Computed properties of In3Bi3Se3S5 (P1)

In3Bi3Se3S5 was derived from In3Bi3Se8 (R-3m) by replacing 62.5% of the Se by S in an ordered pattern.

r2SCAN: meta-GGA DFT (VASP), gave the structure
PBEsol: plane-wave DFT (VASP), relaxed for itself
PET-OMAD-S: machine-learned potential, relaxed for itself

Computing times, on virtual CPUs of a shared Intel Xeon server
Method | k-points | One run
r2SCAN (VASP) | 5×5×5 | 4.8 min on 16 CPUs
PBEsol (VASP) | 5×5×5 | 3.2 min on 8 CPUs
v2-sregTM (VASP) | 5×5×5 | 16 min on 8 CPUs
HSE06 (VASP) | 6×6×6 | 6.2 h on 16 CPUs
PET-OMAD-S | n/a | under 1 s on 1 CPU
One run is the wall time to compute the 14-atom cell from scratch, at fixed geometry with those k-points, plus any analysis of its bands, orbitals and charges, which differs between methods. HSE06 (VASP) takes its exact exchange from every second k-point along each axis.

The formation energy's elemental references include the S8 molecule. The density of states is a broadened average over interpolated bands, and can be 20% or more from the value at the Fermi level itself. The k-mesh alone can make changes of about 3% in the density of states, so its trend here is hardly resolved.

Triclinic, P1 (No. 1), with a = 8.192 Å, b = 8.193 Å, c = 8.207 Å, α = 60.6°, β = 60.7°, γ = 60.8°
S (0.244, 0.243, 0.242), (0.751, 0.754, 0.758), (0.236, 0.770, 0.236), (0.780, 0.232, 0.235), (0.226, 0.764, 0.768)
Se (0.761, 0.238, 0.764), (0.241, 0.240, 0.756), (0.759, 0.759, 0.246)
In (0.007, 0.993, 0.005), (0.390, 0.382, 0.352), (0.604, 0.634, 0.641)
Bi (0.002, 0.999, 0.494), (0.495, 0.999, 0.001), (0.002, 0.493, 0.002)

Property | Method and value
Formation energy (eV/atom) | r2SCAN gives −0.473, PBEsol gives −0.384, PET-OMAD-S gives −0.395
Volume per atom (Å³) | r2SCAN gives 28.27, PBEsol gives 27.67, PET-OMAD-S gives 27.66
Bulk modulus (GPa) | PET-OMAD-S gives 51
Density of states within 0.4 eV of E_F (states/eV per atom) | r2SCAN gives 0.24, PBEsol gives 0.24

It has no band gap in r2SCAN. It has none in HSE06 either.

At 0 K, PET-OMAD-S finds no imaginary vibration at the zone centre. Its r2SCAN energy of mixing from In3Bi3Se8 and In3Bi3S8 in the R-3m structure is +4 meV/atom.